Tetragonal Mg5Zn3 from first principles

The starting structure is a calculated one from the Alexandria database (agm005534970).

How was it computed?
Structure relaxed by r2SCAN in our DFT code. Relaxed separately: PBEsol (our DFT code) and the machine-learned potential PET-OMat-S.

Computing times, on virtual CPUs of a shared Intel Xeon server
Method | k-points | One run
r2SCAN (our DFT code) | 8×8×8 | 68 s on 1 CPU
r2SCAN (VASP) | 8×8×8 | not given
PBEsol (our DFT code) | 8×8×8 | 73 s on 1 CPU
r2SCAN (our DFT code, second run) | 8×8×8 | 44 s on 1 CPU
HSE06 (our DFT code) | 8×8×8 | 57 s on 8 CPUs
PET-OMat-S | n/a | under 1 s on 1 CPU
One run is the wall time to compute the 8-atom cell from scratch, at fixed geometry with those k-points, plus any analysis of its bands, orbitals and charges, which differs between methods.

The density of states is a broadened average over interpolated bands, and can be 20% or more from the value at the Fermi level itself.

Where are the atoms?
The crystal is tetragonal (I4/mmm). Its primitive cell in POSCAR format:
Mg5Zn3
1.0
0 -4.3658 0
-4.3658 0 0
2.1829 -2.1829 -7.8146
Mg Zn
5 3
Direct
0 0 0
0.6352 0.8648 0.7295
0.3648 0.1352 0.2705
0.1352 0.3648 0.7295
0.8648 0.6352 0.2705
0.5 0.5 0
0.248 0.752 0.504
0.752 0.248 0.496

What does the calculation predict?
Property | r2SCAN | PBEsol | PET-OMat-S
Formation energy (eV/atom) | −0.032 | −0.028 | −0.050
Volume per atom (Å³) | 18.62 | 18.53 | 19.18
Bulk modulus (GPa) | n/a | 48 | 43
Density of states at E_F (states/eV per atom) | 0.30 | 0.32 | n/a
Highest phonon at Γ (cm⁻¹) | n/a | 270 | 256

It has no band gap in r2SCAN. It has none in HSE06 either.

What is known of its stability?
At 0 K, PBEsol finds no imaginary vibration at the zone centre, though PET-OMat-S finds it unstable, with imaginary vibration in a supercell of 32 atoms (down to 52i cm⁻¹).